Magnetic moments of LiCaNiF6 (P-31c)

The starting structure is Materials Project mp-559584.

Method
VASP relaxed the atoms and the lattice in PBE+U, with PBE PAW potentials (Li_sv, F, Ca_pv, Ni_pv), a 520 eV cutoff, Gaussian smearing of 0.05 eV, U = 6.2 eV on Ni d and 5×5×2 k-points along the computed cell's own vectors. r2SCAN was run once at that geometry, with no U, from the same starting spins. The spins are collinear and spin–orbit coupling is left out, so no moment has an orbital part. An atom's moment is the part within a sphere round it, so the atoms' moments needn't add up to the cell's. In a test, such moments on V to Ni lay typically 0.2 to 0.4 μB from measured ordered moments. In a test, a search of spin orders like the one below ended with antiparallel spins for three in four known antiferromagnets, and with parallel ones for seven in eight ferromagnets.

Computing times, on virtual CPUs of a shared Intel Xeon server
Method | k-points | Work | Runs | Total CPU time
PBE+U (VASP) | 5×5×2 | 1 cell of 18 atoms, relaxed | 6 | 82 min
r2SCAN (VASP) | 5×5×2 | 1 cell of 18 atoms, fixed geometry | 1 | 49 min
A total includes any relaxation, mostly from another method's geometry, and further runs for band edges, spin states, other properties or references, whose cells and meshes can differ.

The PBE+U formation energy is against the pure elements, each relaxed by the same method but with no U on Ni. It includes the fitted corrections of Wang et al. (2021) that the Materials Project uses: −0.462 eV for each F and −2.541 eV for each Ni. In a test on known compounds, such values lay typically 0.05 eV per atom from measured enthalpies, and over 0.18 in one case of ten. It doesn't show whether the crystal is stable against other compounds.

Results
Property | Method and value
Net spin moment of the 18-atom cell | PBE+U gives 6.00 μB, r2SCAN gives 6.00 μB
Formation energy | PBE+U gives −3.014 eV/atom
Volume | PBE+U gives 12.48 Å³ per atom

In PBE+U the state given has parallel spins, and a gap at the computed k-points. Its spins started with sizes of 3 μB on Ni. The crystal was first relaxed from a start with parallel spins, and one other pattern of signs was then tried at that geometry. The first state is the one given. The other had antiparallel spins that cancel, and lay within 1 meV per atom of Ni of it, above or below. So small a difference leaves the true order open. The relaxation kept the symmetry of the atoms and their starting spins. Any distortions of under 0.02 Å were then averaged out.

Structure
The crystal is trigonal, P-31c (No. 163), with a = 5.142 Å, c = 9.810 Å. These and the sites are of the conventional cell, and the computed one has 18 atoms.

Element | Site | Position | Spin moment in PBE+U (μB) | Spin moment in r2SCAN (μB)
Li | 2c | 1/3, 2/3, 1/4 | 0.00 | 0.00
F | 12i | 0.3655, 0.0183, 0.1406 | 0.10 | 0.12
Ca | 2b | 0, 0, 0 | 0.02 | 0.01
Ni | 2d | 2/3, 1/3, 1/4 | 2.34 | 2.22

Experiment
The measured lattice constant a is 5.06 Å (Fleischer and Hoppe, 1982), while PBE+U gives 5.142 Å. The measured lattice constant c is 9.7447 Å (Fleischer and Hoppe, 1982), while PBE+U gives 9.810 Å.